Relaxed structures: BaNi2Si

Films of BaNi2Si were cut with (10-10) or (11-20) faces. Each has the bulk's composition, and bare surfaces. Indices refer to the conventional cell of the ordered crystal (P63/mmc). The in-plane lattice was held at the bulk's, and all atoms relaxed.

BaNi2Si (P63/mmc), relaxed in r2SCAN+rVV10:
{"group": "P6_3/mmc", "cell": {"a": 4.03, "c": 11.073}, "sites": [["Ba", "2c", "1/3", "2/3", 0.25], ["Ni", "4f", "1/3", "2/3", 0.5299], ["Si", "2a", 0, 0, 0]]}

The (10-10) surface of BaNi2Si (P63/mmc), 13.9 Å film, relaxed in r2SCAN:
32
Lattice="4.043 0 0 0 11.1453 0 0 0 25.7648" pbc="T T F"
Ba 0 2.786 6.276
Ni 0 5.62 6.635
Ni 0 11.098 6.635
Si 2.022 0.145 7.706
Si 2.022 5.427 7.706
Ba 0 8.359 8.108
Ni 0 0.413 8.904
Ni 0 5.159 8.904
Ni 2.022 5.923 9.969
Ni 2.022 10.795 9.969
Ba 2.022 2.786 10.087
Si 0 0.01 11.161
Si 0 5.563 11.161
Ba 2.022 8.359 12.032
Ni 2.022 0.313 12.3
Ni 2.022 5.259 12.3
Ni 0 5.886 13.464
Ni 0 10.832 13.464
Ba 0 2.786 13.732
Si 2.022 5.583 14.604
Si 2.022 11.135 14.604
Ba 0 8.359 15.678
Ni 0 0.351 15.796
Ni 0 5.222 15.796
Ni 2.022 5.986 16.861
Ni 2.022 10.732 16.861
Ba 2.022 2.786 17.657
Si 0 5.718 18.059
Si 0 11 18.059
Ni 2.022 0.048 19.13
Ni 2.022 5.525 19.13
Ba 2.022 8.359 19.489

The (10-10) surface of BaNi2Si (P63/mmc), 13.9 Å film, relaxed in PBEsol:
32
Lattice="4.0199 0 0 0 10.9734 0 0 0 25.7648" pbc="T T F"
Ba 0 2.743 6.387
Ni 0 5.585 6.658
Ni 0 10.875 6.658
Si 2.01 0.148 7.73
Si 2.01 5.339 7.73
Ba 0 8.23 8.229
Ni 0 0.432 8.915
Ni 0 5.055 8.915
Ni 2.01 5.854 9.985
Ni 2.01 10.606 9.985
Ba 2.01 2.743 10.106
Si 0 5.488 11.159
Si 0 10.972 11.159
Ba 2.01 8.23 12.081
Ni 2.01 0.321 12.305
Ni 2.01 5.166 12.305
Ni 0 5.808 13.46
Ni 0 10.652 13.46
Ba 0 2.743 13.684
Si 2.01 0.001 14.606
Si 2.01 5.485 14.606
Ba 0 8.23 15.658
Ni 0 0.368 15.779
Ni 0 5.119 15.779
Ni 2.01 5.919 16.85
Ni 2.01 10.542 16.85
Ba 2.01 2.743 17.536
Si 0 5.635 18.035
Si 0 10.826 18.035
Ni 2.01 0.098 19.107
Ni 2.01 5.389 19.107
Ba 2.01 8.23 19.378

The (10-10) surface of BaNi2Si (P63/mmc), 13.9 Å film, relaxed in r2SCAN+rVV10:
32
Lattice="4.0301 0 0 0 11.0723 0 0 0 25.7648" pbc="T T F"
Ba 0 2.768 6.306
Ni 0 5.606 6.646
Ni 0 11.003 6.646
Si 2.015 0.144 7.717
Si 2.015 5.392 7.717
Ba 0 8.304 8.169
Ni 0 0.421 8.909
Ni 0 5.115 8.909
Ni 2.015 5.894 9.976
Ni 2.015 10.715 9.976
Ba 2.015 2.768 10.101
Si 0 0.005 11.161
Si 0 5.531 11.161
Ba 2.015 8.304 12.056
Ni 2.015 0.316 12.302
Ni 2.015 5.22 12.302
Ni 0 5.852 13.463
Ni 0 10.756 13.463
Ba 0 2.768 13.708
Si 2.015 5.541 14.603
Si 2.015 11.067 14.603
Ba 0 8.304 15.664
Ni 0 0.357 15.789
Ni 0 5.179 15.789
Ni 2.015 5.957 16.855
Ni 2.015 10.651 16.855
Ba 2.015 2.768 17.596
Si 0 5.68 18.047
Si 0 10.928 18.047
Ni 2.015 0.07 19.119
Ni 2.015 5.466 19.119
Ba 2.015 8.304 19.459

The (11-20) surface of BaNi2Si (P63/mmc), 10.0 Å film, relaxed in r2SCAN:
40
Lattice="11.1453 0 0 0 7.0028 0 0 0 21.0397" pbc="T T F"
Ba 8.359 1.21 5.84
Ba 2.786 5.792 5.84
Ni 0.157 1.194 6.58
Ni 5.416 1.194 6.58
Si 0 3.501 6.616
Si 5.573 3.501 6.616
Ni 5.729 5.809 6.58
Ni 10.988 5.809 6.58
Ba 2.786 2.264 8.25
Ba 8.359 4.739 8.25
Si 0 0 8.522
Si 5.573 0 8.522
Ni 5.955 2.343 8.575
Ni 10.763 2.343 8.575
Ni 0.383 4.659 8.575
Ni 5.19 4.659 8.575
Ni 0.366 1.153 10.52
Ni 5.207 1.153 10.52
Ba 8.359 1.209 10.52
Si 0 3.501 10.52
Si 5.573 3.501 10.52
Ba 2.786 5.794 10.52
Ni 5.938 5.85 10.52
Ni 10.78 5.85 10.52
Si 0 0 12.517
Si 5.573 0 12.517
Ni 5.955 2.343 12.464
Ni 10.763 2.343 12.464
Ni 0.383 4.659 12.464
Ni 5.19 4.659 12.464
Ba 2.786 2.264 12.789
Ba 8.359 4.739 12.789
Si 0 3.501 14.423
Si 5.573 3.501 14.423
Ni 0.157 1.194 14.46
Ni 5.416 1.194 14.46
Ni 5.729 5.809 14.46
Ni 10.988 5.809 14.46
Ba 8.359 1.21 15.2
Ba 2.786 5.792 15.2

The (11-20) surface of BaNi2Si (P63/mmc), 10.0 Å film, relaxed in PBEsol:
40
Lattice="10.9734 0 0 0 6.9626 0 0 0 21.0397" pbc="T T F"
Ba 8.23 1.194 5.973
Ba 2.743 5.768 5.973
Ni 0.193 1.188 6.592
Ni 5.294 1.188 6.592
Si 0 3.481 6.632
Si 5.487 3.481 6.632
Ni 5.679 5.775 6.592
Ni 10.781 5.775 6.592
Ba 2.743 2.259 8.293
Ba 8.23 4.704 8.293
Si 0 0 8.529
Si 5.487 0 8.529
Ni 5.891 2.328 8.583
Ni 10.569 2.328 8.583
Ni 0.404 4.635 8.583
Ni 5.083 4.635 8.583
Ni 0.379 1.148 10.52
Ni 5.107 1.148 10.52
Ba 8.23 1.196 10.52
Si 0 3.481 10.52
Si 5.487 3.481 10.52
Ba 2.743 5.767 10.52
Ni 5.866 5.815 10.52
Ni 10.594 5.815 10.52
Si 0 0 12.511
Si 5.487 0 12.511
Ni 5.891 2.328 12.457
Ni 10.569 2.328 12.457
Ni 0.404 4.635 12.457
Ni 5.083 4.635 12.457
Ba 2.743 2.259 12.747
Ba 8.23 4.704 12.747
Ni 0.193 1.188 14.448
Ni 5.294 1.188 14.448
Si 0 3.481 14.408
Si 5.487 3.481 14.408
Ni 5.679 5.775 14.448
Ni 10.781 5.775 14.448
Ba 8.23 1.194 15.066
Ba 2.743 5.768 15.066

The (11-20) surface of BaNi2Si (P63/mmc), 10.0 Å film, relaxed in r2SCAN+rVV10:
40
Lattice="11.0723 0 0 0 6.9803 0 0 0 21.0397" pbc="T T F"
Ba 8.304 1.205 5.868
Ba 2.768 5.776 5.868
Ni 0.169 1.189 6.588
Ni 5.367 1.189 6.588
Si 0 3.49 6.619
Si 5.536 3.49 6.619
Ni 5.706 5.791 6.588
Ni 10.903 5.791 6.588
Ba 2.768 2.256 8.27
Ba 8.304 4.724 8.27
Si 0 0 8.527
Si 5.536 0 8.527
Ni 5.925 2.336 8.578
Ni 10.684 2.336 8.578
Ni 0.389 4.645 8.578
Ni 5.148 4.645 8.578
Ni 0.37 1.151 10.52
Ni 5.166 1.151 10.52
Ba 8.304 1.206 10.52
Si 0 3.49 10.52
Si 5.536 3.49 10.52
Ba 2.768 5.774 10.52
Ni 5.906 5.829 10.52
Ni 10.703 5.829 10.52
Si 0 0 12.513
Si 5.536 0 12.513
Ni 5.925 2.336 12.462
Ni 10.684 2.336 12.462
Ni 0.389 4.645 12.462
Ni 5.148 4.645 12.462
Ba 2.768 2.256 12.77
Ba 8.304 4.724 12.77
Si 0 3.49 14.421
Si 5.536 3.49 14.421
Ni 0.169 1.189 14.452
Ni 5.367 1.189 14.452
Ni 5.706 5.791 14.452
Ni 10.903 5.791 14.452
Ba 8.304 1.205 15.172
Ba 2.768 5.776 15.172
